HfTiV2Zn12 (I4/mmm)

This crystal was built from TiVZn6 (P4/mmm; itself made from VZn3 by substitution) by replacing 50% of the Ti by Hf in an ordered pattern.

Quantum ESPRESSO relaxed the cell in PBE, with GBRV 1.5 ultrasoft PBE pseudopotentials, cutoffs of 45 Ry for the orbitals and 360 Ry for the density, and Gaussian smearing of 0.1 eV. A copy was also relaxed with the machine-learned potential PET-MAD-S 1.6, r2SCAN (our DFT code) and PBE+D3(BJ) (our DFT code).

Computing times, on virtual CPUs of a shared Intel Xeon (Granite Rapids) server
Method | k-points | One run
PBE (Quantum ESPRESSO) | 6×6×6 | not given
PBE+D3(BJ) (our DFT code) | 6×6×6 | 53 s on 1 CPU
r2SCAN (our DFT code) | 6×6×6 | 1.9 min on 1 CPU
PET-MAD-S 1.6 | n/a | under 1 s on 1 CPU
One run is the wall time to compute the 16-atom cell from scratch, at fixed geometry with those k-points, plus any analysis of its bands, orbitals and charges, which differs between methods.

The density of states is a broadened average over interpolated bands, and can be 20% or more from the value at the Fermi level itself.

The crystal is tetragonal, I4/mmm (No. 139), with a = 5.523 Å, c = 15.545 Å. Its sites are Hf 2a (0, 0, 0); Ti 2b (0, 0, 1/2); V 4e (0, 0, 0.2478); Zn 4c (0, 1/2, 0), 16m (0.254, 0.254, 0.1301), 4d (0, 1/2, 1/4).

Property | PBE | PET-MAD-S 1.6 | r2SCAN | PBE+D3(BJ)
Formation energy (eV/atom) | −0.109 | −0.166 | −0.138 | −0.125
Volume per atom (Å³) | 14.82 | 14.34 | 14.40 | 14.19
Bulk modulus (GPa) | n/a | 108 | n/a | n/a
Density of states within 0.4 eV of E_F (states/eV per atom) | 0.59 | n/a | 0.54 | 0.57
Shear modulus (GPa) | n/a | 58 | n/a | n/a

It has no band gap in PBE.

At 0 K, PBE in our DFT code finds no imaginary vibration at the zone centre. Its PBE energy of mixing from TiVZn6 and HfVZn6 in the P4/mmm structure is +3 meV/atom.